Hf2Mn3Ge4 (Fmmm)

The starting structure is a calculated one from the Alexandria database (agm003342225).

Structure relaxed by PBEsol in the program VASP. Also run on that structure: r2SCAN (GPAW) and r2SCAN-L (VASP). Relaxed separately: the machine-learned potential MACE-MPA-0.

Computing times, on virtual CPUs of a shared AMD EPYC server
Method | k-points | One run
PBEsol (VASP) | 8×8×8 | not given
r2SCAN (GPAW) | 8×8×8 | 35 min on 8 CPUs
r2SCAN-L (VASP) | 8×8×8 | not given
MACE-MPA-0 | n/a | under 1 s on 1 CPU
PBEsol+DMFT (w2dynamics) | 8×8×8 | not given
One run is the wall time to compute the 9-atom cell from scratch, at fixed geometry with those k-points, plus any analysis of its bands, orbitals and charges, which differs between methods. DMFT's k-points and times are for primitive cells, which can have fewer atoms, and one run covers its bands and all the iterations of its loop.

The formation energy's elemental references include antiferromagnetic fcc Mn. r2SCAN-L is an orbital-free form of r2SCAN, which takes the density's Laplacian in place of the kinetic energy density. The density of states is a broadened average over interpolated bands, and can be 20% or more from the value at the Fermi level itself. The spins were started parallel, and another order may lie lower.

Property | Method and value
Formation energy (eV/atom) | PBEsol gives −0.453, MACE-MPA-0 gives −0.378
Spin moment per atom (μB) | PBEsol gives 0.54, r2SCAN gives 0.62, r2SCAN-L gives 0.58
Volume per atom (Å³) | PBEsol gives 14.77, MACE-MPA-0 gives 15.45
Bulk modulus (GPa) | MACE-MPA-0 gives 127
Density of states within 0.4 eV of E_F (states/eV per atom) | PBEsol gives 0.51, r2SCAN gives 0.34, r2SCAN-L gives 0.41

It has no band gap in PBEsol. Dynamical mean-field theory (PBEsol+DMFT in w2dynamics; U = 6 eV and J = 0.76 eV on Mn d) describes the paramagnet at 600 K. Such results depend on U and J. The paramagnet is a bad metal, in which d electrons of Mn scatter too strongly to form quasiparticles, so it has no mass enhancement. It has unscreened d moments of up to 2.1 μB.

At 0 K, MACE-MPA-0 finds no imaginary vibration in a supercell of 72 atoms.

The crystal is orthorhombic, Fmmm (No. 69), with a = 5.063 Å, b = 8.779 Å, c = 11.962 Å. Its sites are Mn 4a (0, 0, 0), 8e (1/4, 1/4, 0); Ge 16m (0, 0.164, 0.1625); Hf 8i (0, 0, 0.3687).